Relaxed structures: SnGe5N8

Biaxial strain was applied to SnGe5N8 in the (001) plane. Positive strain is tensile. Indices refer to the conventional cell of the ordered crystal (Pm). The atoms and the rest of the lattice relaxed, so that the only stress is the imposed one.

SnGe5N8 (Pm), -1.2% biaxial strain in the (001) plane, relaxed in r2SCAN (VASP):
{"group": "Pm", "cell": {"a": 8.022, "b": 3.101, "c": 8.234, "beta": 118.67}, "sites": [["Ge", "1a", 0.7632, 0, 0.5895], ["Ge", "1a", 0.8386, 0, 0.2346], ["Ge", "1b", 0.1607, 0.5, 0.7532], ["Ge", "1b", 0.2434, 0.5, 0.4244], ["Ge", "1b", 0.5971, 0.5, 0.8322], ["N", "1a", 0.0215, 0, 0.6762], ["N", "1a", 0.3191, 0, 0.3622], ["N", "1a", 0.6682, 0, 0.9773], ["N", "1a", 0.6807, 0, 0.3385], ["N", "1b", 0.2866, 0.5, 0.0026], ["N", "1b", 0.3387, 0.5, 0.6758], ["N", "1b", 0.7018, 0.5, 0.6731], ["N", "1b", 0.9799, 0.5, 0.2958], ["Sn", "1a", 0.4004, 0, 0.1645]]}

SnGe5N8 (Pm), -2.4% biaxial strain in the (001) plane, relaxed in r2SCAN (VASP):
{"group": "Pm", "cell": {"a": 7.924, "b": 3.063, "c": 8.258, "beta": 118.11}, "sites": [["Ge", "1a", 0.7584, 0, 0.5843], ["Ge", "1a", 0.8411, 0, 0.2342], ["Ge", "1b", 0.1582, 0.5, 0.7534], ["Ge", "1b", 0.2487, 0.5, 0.4301], ["Ge", "1b", 0.5991, 0.5, 0.8339], ["N", "1a", 0.0184, 0, 0.67], ["N", "1a", 0.3287, 0, 0.3693], ["N", "1a", 0.6696, 0, 0.9794], ["N", "1a", 0.6792, 0, 0.3355], ["N", "1b", 0.2748, 0.5, 0.001], ["N", "1b", 0.3405, 0.5, 0.6791], ["N", "1b", 0.7011, 0.5, 0.6726], ["N", "1b", 0.9843, 0.5, 0.2949], ["Sn", "1a", 0.3978, 0, 0.1624]]}

SnGe5N8 (Pm), -2.4% biaxial strain in the (001) plane, relaxed in PBEsol (VASP):
{"group": "Pm", "cell": {"a": 7.907, "b": 3.061, "c": 8.24, "beta": 117.99}, "sites": [["Ge", "1a", 0.7548, 0, 0.5835], ["Ge", "1a", 0.8444, 0, 0.2364], ["Ge", "1b", 0.155, 0.5, 0.751], ["Ge", "1b", 0.253, 0.5, 0.4308], ["Ge", "1b", 0.5985, 0.5, 0.8361], ["N", "1a", 0.0154, 0, 0.6644], ["N", "1a", 0.337, 0, 0.3726], ["N", "1a", 0.6668, 0, 0.9822], ["N", "1a", 0.6794, 0, 0.3351], ["N", "1b", 0.2658, 0.5, 0.9996], ["N", "1b", 0.3405, 0.5, 0.6798], ["N", "1b", 0.7029, 0.5, 0.6763], ["N", "1b", 0.988, 0.5, 0.2935], ["Sn", "1a", 0.3985, 0, 0.1587]]}

SnGe5N8 (Pm), -3.6% biaxial strain in the (001) plane, relaxed in r2SCAN (VASP):
{"group": "Pm", "cell": {"a": 7.827, "b": 3.025, "c": 8.279, "beta": 117.55}, "sites": [["Ge", "1a", 0.7535, 0, 0.5792], ["Ge", "1a", 0.8434, 0, 0.2335], ["Ge", "1b", 0.1554, 0.5, 0.7537], ["Ge", "1b", 0.2537, 0.5, 0.4358], ["Ge", "1b", 0.601, 0.5, 0.8356], ["N", "1a", 0.0154, 0, 0.6637], ["N", "1a", 0.338, 0, 0.3757], ["N", "1a", 0.6708, 0, 0.9814], ["N", "1a", 0.6777, 0, 0.3327], ["N", "1b", 0.2637, 0.5, 0.9995], ["N", "1b", 0.3421, 0.5, 0.6824], ["N", "1b", 0.7012, 0.5, 0.6728], ["N", "1b", 0.989, 0.5, 0.2936], ["Sn", "1a", 0.395, 0, 0.1606]]}

SnGe5N8 (Pm), -3.6% biaxial strain in the (001) plane, relaxed in PBEsol (VASP):
{"group": "Pm", "cell": {"a": 7.81, "b": 3.024, "c": 8.263, "beta": 117.49}, "sites": [["Ge", "1a", 0.7491, 0, 0.5782], ["Ge", "1a", 0.8468, 0, 0.236], ["Ge", "1b", 0.152, 0.5, 0.7511], ["Ge", "1b", 0.258, 0.5, 0.4365], ["Ge", "1b", 0.6005, 0.5, 0.838], ["N", "1a", 0.0121, 0, 0.6578], ["N", "1a", 0.3465, 0, 0.3789], ["N", "1a", 0.668, 0, 0.9844], ["N", "1a", 0.6779, 0, 0.3322], ["N", "1b", 0.2551, 0.5, 0.998], ["N", "1b", 0.342, 0.5, 0.683], ["N", "1b", 0.7035, 0.5, 0.677], ["N", "1b", 0.9929, 0.5, 0.2922], ["Sn", "1a", 0.3956, 0, 0.1567]]}

SnGe5N8 (Pm), -3.6% biaxial strain in the (001) plane, other dimensions held, relaxed in r2SCAN (VASP):
{"group": "Pm", "cell": {"a": 7.827, "b": 3.025, "c": 8.136, "beta": 118.38}, "sites": [["Ge", "1a", 0.7535, 0, 0.583], ["Ge", "1a", 0.8468, 0, 0.2391], ["Ge", "1b", 0.1526, 0.5, 0.7478], ["Ge", "1b", 0.2564, 0.5, 0.4324], ["Ge", "1b", 0.601, 0.5, 0.8387], ["N", "1a", 0.0134, 0, 0.6553], ["N", "1a", 0.3436, 0, 0.3765], ["N", "1a", 0.666, 0, 0.9848], ["N", "1a", 0.6782, 0, 0.3335], ["N", "1b", 0.2517, 0.5, 0.9974], ["N", "1b", 0.3422, 0.5, 0.6821], ["N", "1b", 0.7082, 0.5, 0.6816], ["N", "1b", 0.9909, 0.5, 0.2923], ["Sn", "1a", 0.3956, 0, 0.1555]]}

SnGe5N8 (Pm), -3.6% biaxial strain in the (001) plane, other dimensions held, relaxed in PBEsol (VASP):
{"group": "Pm", "cell": {"a": 7.81, "b": 3.024, "c": 8.129, "beta": 118.26}, "sites": [["Ge", "1a", 0.749, 0, 0.5821], ["Ge", "1a", 0.8499, 0, 0.2419], ["Ge", "1b", 0.1495, 0.5, 0.7455], ["Ge", "1b", 0.2603, 0.5, 0.4328], ["Ge", "1b", 0.6003, 0.5, 0.8412], ["N", "1a", 0.01, 0, 0.6497], ["N", "1a", 0.3519, 0, 0.3794], ["N", "1a", 0.6627, 0, 0.988], ["N", "1a", 0.6783, 0, 0.3335], ["N", "1b", 0.2446, 0.5, 0.9959], ["N", "1b", 0.3418, 0.5, 0.6822], ["N", "1b", 0.711, 0.5, 0.6865], ["N", "1b", 0.9943, 0.5, 0.29], ["Sn", "1a", 0.3964, 0, 0.1513]]}
